Crystal record: CsK2P (Fm-3m)

This crystal was derived from CsK2Sb (Fm-3m) by replacing Sb by P.

Method
r2SCAN: meta-GGA DFT (VASP), gave the structure
G0W0@LDA: many-body GW (ABINIT), at the r2SCAN geometry
PBEsol: plane-wave DFT (VASP), relaxed for itself
PET-MAD-S 1.6+D3(BJ): machine-learned potential, relaxed for itself

Computing times, on virtual CPUs of a shared Intel Xeon server
Method | k-points | One run
r2SCAN (VASP) | 6×6×6 | not given
r2SCAN (GPAW) | 6×6×6 | 53 s on 2 CPUs
PBEsol (VASP) | 6×6×6 | not given
MS2 (GPAW) | 6×6×6 | 56 s on 2 CPUs
PBE0@PBE (GPAW) | 4×4×4 | 57 s on 2 CPUs
G0W0@LDA (ABINIT) | 3×3×3 | not given
PET-MAD-S 1.6+D3(BJ) | n/a | under 1 s on 1 CPU
One run is the wall time to compute the 4-atom cell from scratch, at fixed geometry with those k-points, plus any analysis of its bands, orbitals and charges, which differs between methods.

A machine-learned potential finds that this structure, once disturbed, distorts and gains at least 26 meV per atom. The G0W0@LDA gap is rough, as its k-mesh is coarse. The formation energy's elemental references include orthorhombic P.

Structure
The crystal is cubic (Fm-3m). Its primitive cell in POSCAR format:
CsK2P
1.0
0 4.0643 4.0643
4.0643 0 4.0643
4.0643 4.0643 0
K P Cs
2 1 1
Direct
0.75 0.75 0.75
0.25 0.25 0.25
0 0 0
0.5 0.5 0.5

Properties
Property | r2SCAN | G0W0@LDA | PBEsol | PET-MAD-S 1.6+D3(BJ)
Band gap (eV) | 1.76 | 1.98 | 1.23 | n/a
Formation energy (eV/atom) | −0.312 | n/a | −0.185 | −0.360
Volume per atom (Å³) | 33.57 | n/a | 32.59 | 32.39
Bulk modulus (GPa) | n/a | n/a | 17 | 20
Harmonic-mean electron mass (m_e) | 0.205 | n/a | 0.166 | n/a
Shear modulus (GPa) | n/a | n/a | 9 | 9
Debye temperature from elasticity (K) | n/a | n/a | 176 | 173

In r2SCAN the gap is nearly direct; the valence edge is mainly P p; the conduction edge is mainly P s, K s and Cs s. The hybrid PBE0@PBE in the program GPAW disagrees on the band gap, giving 2.52 eV.

Stability
At 0 K, PBEsol finds no imaginary vibration at the zone centre, though PET-MAD-S 1.6+D3(BJ) finds a vibration that is very soft or unstable.